Crystal record: In3Ga2N3Sb2 (Imm2)

In3Ga2N3Sb2 was built from In3Ga2As3Sb2 (Imm2; itself made from InAs by substitution) by replacing As by N.

The geometry is from r2SCAN (VASP, 520 eV cutoff) under symmetry constraints. Values from PBEsol (VASP) and the machine-learned potential SevenNet-0 follow a separate relaxation.

Computing times, on virtual CPUs of a shared AMD EPYC server
Method | k-points | One run
r2SCAN (VASP) | 7×7×7 | 4.8 min on 6 CPUs
PBEsol (VASP) | 7×7×7 | 3.1 min on 4 CPUs
TASK (VASP) | 7×7×7 | 29 min on 4 CPUs
HSE06 (VASP) | 4×4×4 | 41 min on 16 CPUs
SevenNet-0 | n/a | under 1 s on 1 CPU
One run is the wall time to compute the 10-atom cell from scratch, at fixed geometry with those k-points, plus any analysis of its bands, orbitals and charges, which differs between methods.

An atom moved by 1.3 Å as the cell relaxed, so its bonds may not be those that it was built with. The cell's proportions changed by 57% as it relaxed. A machine-learned potential finds that this structure, once disturbed, distorts and gains at least 7 meV per atom. The density of states is a broadened average over interpolated bands, and can be 20% or more from the value at the Fermi level itself.

The crystal is orthorhombic (Imm2). Its primitive cell in JSON:
{"lattice_angstrom": [[-3.4043, 0.0, 0.0], [0.0, 0.0, -3.2507], [-1.7022, -18.0801, 1.6254]], "species": ["Ga", "Ga", "N", "N", "N", "In", "In", "In", "Sb", "Sb"], "fractional": [[0.9982, 0.5018, 0.0036], [0.1326, 0.3674, 0.7349], [0.0284, 0.9716, 0.9431], [0.1627, 0.8373, 0.6746], [0.6037, 0.3963, 0.7925], [0.3518, 0.1482, 0.2963], [0.6996, 0.8004, 0.6009], [0.5655, 0.9345, 0.869], [0.4397, 0.5603, 0.1206], [0.7678, 0.2322, 0.4644]]}

At 0 K, SevenNet-0 finds it unstable, with imaginary vibration in a supercell of 40 atoms (down to 76i cm⁻¹).

Property | r2SCAN | PBEsol | SevenNet-0
Formation energy (eV/atom) | −0.110 | −0.072 | 0.014
Volume per atom (Å³) | 20.01 | 19.48 | 20.26
Bulk modulus (GPa) | n/a | n/a | 41
Density of states at E_F (states/eV per atom) | 0.18 | 0.19 | n/a

It has no band gap in r2SCAN.